Relaxed structures: NaCuHf2Se5

In NaCuHf2Se5, one Cu atom in 4 was replaced by Mg or Zn. All runs used one cell of 36 atoms, in which the atoms and the lattice relaxed.

NaCuHf2Se5 (P21/m), relaxed in r2SCAN:
{"group": "P2_1/m", "cell": {"a": 3.8, "b": 16.297, "c": 7.149, "beta": 105.4}, "sites": [["Cu", "2e", 0.3157, 0.25, 0.6316], ["Hf", "4f", 0.2127, 0.599, 0.4254], ["Na", "2e", 0.029, 0.25, 0.0582], ["Se", "2e", 0.2962, 0.75, 0.5924], ["Se", "4f", 0.1578, 0.0586, 0.3154], ["Se", "4f", 0.4179, 0.1307, 0.8361]]}

NaCuHf2Se5 (P21/m), relaxed in PBEsol:
{"group": "P2_1/m", "cell": {"a": 3.747, "b": 16.063, "c": 7.075, "beta": 105.33}, "sites": [["Cu", "2e", 0.3167, 0.25, 0.6338], ["Hf", "4f", 0.2126, 0.5988, 0.4251], ["Na", "2e", 0.0274, 0.25, 0.0553], ["Se", "2e", 0.2967, 0.75, 0.5933], ["Se", "4f", 0.1558, 0.0595, 0.3113], ["Se", "4f", 0.4203, 0.1296, 0.8411]]}

NaCuHf2Se5 (P21/m), relaxed in r2SCAN+D3(BJ):
{"group": "P2_1/m", "cell": {"a": 3.777, "b": 16.193, "c": 6.979, "beta": 105.69}, "sites": [["Cu", "2e", 0.3184, 0.25, 0.637], ["Hf", "4f", 0.2116, 0.5986, 0.4232], ["Na", "2e", 0.0297, 0.25, 0.0597], ["Se", "2e", 0.2965, 0.75, 0.593], ["Se", "4f", 0.1549, 0.0591, 0.3097], ["Se", "4f", 0.4226, 0.1299, 0.8455]]}

Mg substituting for Cu in NaCuHf2Se5 (P21/m), 1 in 4, relaxed in r2SCAN:
36
Lattice="-1.904 6.9084 0 7.6145 -0.0005 0 -3.8072 0.0002 -16.3816" pbc="T T T"
Se -0.001 2.149 -15.455
Se -3.808 2.19 -15.44
Hf -1.842 3.979 -14.913
Hf 1.849 3.979 -14.916
Se -3.809 5.775 -14.31
Se 0.001 5.791 -14.279
Na 0.017 0.44 -12.286
Na 3.788 0.485 -12.286
Se -1.834 2.829 -12.286
Se 1.833 2.831 -12.286
Mg -3.808 4.336 -12.286
Cu -0.003 4.441 -12.286
Se -3.809 5.775 -10.262
Se 0.001 5.791 -10.294
Hf -1.842 3.979 -9.659
Hf 1.849 3.979 -9.657
Se -0.001 2.149 -9.118
Se 3.807 2.19 -9.133
Se -1.899 4.745 -7.171
Se 1.9 4.745 -7.17
Hf 3.806 2.909 -6.571
Hf -0.001 2.908 -6.521
Se 1.903 1.115 -6.039
Se 5.71 1.114 -6.04
Cu 1.903 2.527 -4.095
Cu 5.71 2.526 -4.096
Se -0.001 4.068 -4.09
Se 3.807 4.067 -4.101
Na -1.904 6.5 -4.097
Na 1.903 6.5 -4.094
Se 1.903 1.114 -2.15
Se 5.711 1.115 -2.151
Hf 3.806 2.908 -1.669
Hf -0.001 2.909 -1.62
Se 1.908 4.744 -1.02
Se 5.708 4.745 -1.021

Mg substituting for Cu in NaCuHf2Se5 (P21/m), 1 in 4, relaxed in PBEsol:
36
Lattice="-1.8766 6.8443 0 7.5089 0.0007 0 -3.7544 -0.0003 -16.1189" pbc="T T T"
Se -3.753 2.144 -15.169
Se 0 2.099 -15.184
Hf -1.819 3.946 -14.674
Hf 1.817 3.943 -14.676
Se -3.755 5.76 -14.114
Se 0.004 5.78 -14.075
Na 0.013 0.401 -12.089
Na 3.744 0.474 -12.089
Se -1.789 2.801 -12.089
Se 1.787 2.8 -12.089
Mg -3.758 4.316 -12.089
Cu 0 4.433 -12.089
Se -3.755 5.76 -10.064
Se 0.004 5.78 -10.104
Hf -1.819 3.946 -9.504
Hf 1.817 3.943 -9.502
Se 0 2.099 -8.994
Se 3.756 2.145 -9.01
Se -1.873 4.727 -7.036
Se 1.874 4.727 -7.036
Hf 3.755 2.881 -6.473
Hf 0.001 2.874 -6.425
Se 1.879 1.068 -5.965
Se 5.631 1.068 -5.966
Cu 1.878 2.484 -4.029
Cu 5.632 2.484 -4.03
Se 0 4.031 -4.026
Se 3.755 4.031 -4.034
Na -1.877 6.455 -4.033
Na 1.877 6.456 -4.027
Se 1.877 1.068 -2.093
Se 5.633 1.069 -2.095
Hf 0.001 2.88 -1.586
Hf 3.755 2.874 -1.635
Se 1.881 4.728 -1.023
Se 5.629 4.727 -1.023

Mg substituting for Cu in NaCuHf2Se5 (P21/m), 1 in 4, relaxed in r2SCAN+D3(BJ):
36
Lattice="-1.8918 6.7409 0 7.5726 0.0015 0 -3.7863 -0.0007 -16.2745" pbc="T T T"
Se -3.785 2.101 -15.327
Se 0 2.062 -15.343
Hf -1.832 3.898 -14.816
Hf 1.84 3.897 -14.82
Se -3.788 5.698 -14.224
Se 0.002 5.716 -14.199
Na 0.019 0.43 -12.206
Na 3.767 0.484 -12.206
Se -1.82 2.759 -12.206
Se 1.821 2.763 -12.206
Mg -3.787 4.261 -12.206
Cu -0.003 4.377 -12.206
Se -3.788 5.698 -10.188
Se 0.002 5.716 -10.213
Hf -1.832 3.898 -9.595
Hf 1.84 3.897 -9.592
Se 0 2.062 -9.069
Se 3.788 2.103 -9.085
Se -1.889 4.666 -7.117
Se 1.891 4.667 -7.116
Hf -0.001 2.822 -6.487
Hf 3.786 2.825 -6.535
Se 1.894 1.027 -6.014
Se 5.68 1.027 -6.015
Cu 1.893 2.429 -4.068
Cu 5.68 2.43 -4.069
Se 0 3.972 -4.064
Se 3.786 3.973 -4.074
Na -1.892 6.328 -4.07
Na 1.894 6.329 -4.067
Se 1.894 1.026 -2.122
Se 5.681 1.028 -2.124
Hf 3.786 2.823 -1.65
Hf 0 2.825 -1.603
Se 1.897 4.667 -1.02
Se 5.677 4.667 -1.021

Zn substituting for Cu in NaCuHf2Se5 (P21/m), 1 in 4, relaxed in r2SCAN:
36
Lattice="-1.8979 6.905 0 7.5896 -0.0006 0 -3.7948 0.0003 -16.3327" pbc="T T T"
Se -0.001 2.142 -15.397
Se -3.795 2.175 -15.387
Hf -1.849 3.964 -14.829
Hf 1.856 3.964 -14.831
Se -3.797 5.759 -14.196
Se 0 5.78 -14.219
Na 0.022 0.392 -12.25
Na 3.774 0.432 -12.25
Se -1.873 2.831 -12.25
Se 1.872 2.834 -12.25
Zn -3.794 4.33 -12.25
Cu -0.002 4.402 -12.25
Se -3.797 5.759 -10.303
Se 0 5.78 -10.28
Hf -1.849 3.964 -9.67
Hf 1.856 3.964 -9.668
Se -0.001 2.142 -9.102
Se 3.794 2.175 -9.112
Se -1.896 4.753 -7.177
Se 1.896 4.753 -7.177
Hf 3.793 2.923 -6.554
Hf -0.002 2.925 -6.516
Se 1.896 1.127 -6.025
Se 5.692 1.126 -6.024
Cu 1.896 2.541 -4.083
Cu 5.691 2.541 -4.083
Se -0.001 4.086 -4.08
Se 3.794 4.086 -4.086
Na -1.899 6.514 -4.084
Na 1.896 6.513 -4.082
Se 1.898 1.126 -2.142
Se 5.691 1.126 -2.142
Hf 3.793 2.925 -1.651
Hf -0.002 2.924 -1.612
Se 1.899 4.753 -0.989
Se 5.691 4.753 -0.989

Zn substituting for Cu in NaCuHf2Se5 (P21/m), 1 in 4, relaxed in PBEsol:
36
Lattice="-1.8715 6.8444 0 7.4824 -0.0009 0 -3.7412 0.0005 -16.0766" pbc="T T T"
Se -3.741 2.129 -15.127
Se -0.001 2.094 -15.135
Hf -1.828 3.932 -14.596
Hf 1.826 3.929 -14.598
Se -3.742 5.743 -13.998
Se 0.002 5.765 -14.017
Na 0.02 0.365 -12.057
Na 3.725 0.417 -12.057
Se -1.836 2.803 -12.057
Se 1.834 2.805 -12.057
Zn -3.742 4.309 -12.057
Cu -0.001 4.387 -12.057
Se -3.742 5.743 -10.117
Se 0.002 5.765 -10.098
Hf -1.828 3.932 -9.518
Hf 1.826 3.929 -9.517
Se -0.001 2.094 -8.98
Se 3.742 2.128 -8.988
Se -1.869 4.739 -7.048
Se 1.869 4.738 -7.049
Hf 3.741 2.897 -6.458
Hf 0 2.895 -6.421
Se 1.87 1.083 -5.951
Se 5.611 1.082 -5.951
Cu 1.87 2.501 -4.019
Cu 5.611 2.5 -4.019
Se 0 4.053 -4.017
Se 3.741 4.053 -4.021
Na -1.872 6.473 -4.021
Na 1.869 6.472 -4.017
Se 1.87 1.083 -2.087
Se 5.611 1.082 -2.087
Hf 0 2.897 -1.581
Hf 3.741 2.894 -1.617
Se 1.872 4.739 -0.99
Se 5.61 4.738 -0.99

Zn substituting for Cu in NaCuHf2Se5 (P21/m), 1 in 4, relaxed in r2SCAN+D3(BJ):
36
Lattice="-1.8848 6.7369 0 7.5475 0.0023 0 -3.7737 -0.0011 -16.2298" pbc="T T T"
Se -3.772 2.085 -15.28
Se 0.001 2.055 -15.29
Hf -1.839 3.884 -14.739
Hf 1.847 3.883 -14.74
Se -3.775 5.683 -14.119
Se 0.002 5.704 -14.142
Na 0.021 0.4 -12.172
Na 3.752 0.436 -12.172
Se -1.86 2.762 -12.172
Se 1.863 2.767 -12.172
Zn -3.772 4.263 -12.172
Cu -0.001 4.337 -12.172
Se -3.775 5.683 -10.226
Se 0.002 5.704 -10.203
Hf -1.839 3.884 -9.606
Hf 1.847 3.883 -9.604
Se 0.001 2.055 -9.055
Se 3.776 2.088 -9.065
Se -1.885 4.673 -7.124
Se 1.887 4.674 -7.124
Hf -0.001 2.838 -6.482
Hf 3.773 2.838 -6.519
Se 1.887 1.036 -6.001
Se 5.663 1.037 -6.001
Cu 1.887 2.44 -4.058
Cu 5.661 2.441 -4.057
Se 0 3.987 -4.054
Se 3.773 3.988 -4.06
Na -1.885 6.34 -4.058
Na 1.889 6.341 -4.057
Se 1.889 1.036 -2.114
Se 5.661 1.038 -2.114
Hf 0 2.837 -1.596
Hf 3.773 2.839 -1.633
Se 1.889 4.674 -0.991
Se 5.661 4.675 -0.991
